Relaxed structures: CrFeGa2

A uniaxial stress strained CrFeGa2 along [110]. Positive strain is tensile. The atoms and the rest of the lattice relaxed, so that the only stress is the imposed one.

CrFeGa2 (P4/mmm), spin-polarized, relaxed in PBE (GPAW):
{"group": "P4/mmm", "cell": {"a": 2.98, "c": 6.024}, "sites": [["Cr", "1b", 0, 0, 0.5], ["Fe", "1a", 0, 0, 0], ["Ga", "2h", 0.5, 0.5, 0.2276]]}

CrFeGa2 (P4/mmm), +0.8% uniaxial strain along [110], spin-polarized, relaxed in PBE (GPAW):
{"group": "Cmmm", "cell": {"a": 4.219, "b": 4.249, "c": 5.991}, "sites": [["Cr", "2d", 0, 0, 0.5], ["Fe", "2a", 0, 0, 0], ["Ga", "4l", 0, 0.5, 0.2279]]}

CrFeGa2 (P4/mmm), +1.6% uniaxial strain along [110], spin-polarized, relaxed in PBE (GPAW):
{"group": "Cmmm", "cell": {"a": 4.223, "b": 4.282, "c": 5.962}, "sites": [["Cr", "2d", 0, 0, 0.5], ["Fe", "2a", 0, 0, 0], ["Ga", "4l", 0, 0.5, 0.2283]]}

CrFeGa2 (P4/mmm), +2.4% uniaxial strain along [110], spin-polarized, relaxed in PBE (GPAW):
{"group": "Cmmm", "cell": {"a": 4.227, "b": 4.316, "c": 5.934}, "sites": [["Cr", "2d", 0, 0, 0.5], ["Fe", "2a", 0, 0, 0], ["Ga", "4l", 0, 0.5, 0.2287]]}

CrFeGa2 (P4/mmm), +2.4% uniaxial strain along [110], other dimensions held, spin-polarized, relaxed in PBE (GPAW):
{"group": "Cmmm", "cell": {"a": 4.215, "b": 4.316, "c": 6.023}, "sites": [["Cr", "2d", 0, 0, 0.5], ["Fe", "2a", 0, 0, 0], ["Ga", "4l", 0, 0.5, 0.2274]]}
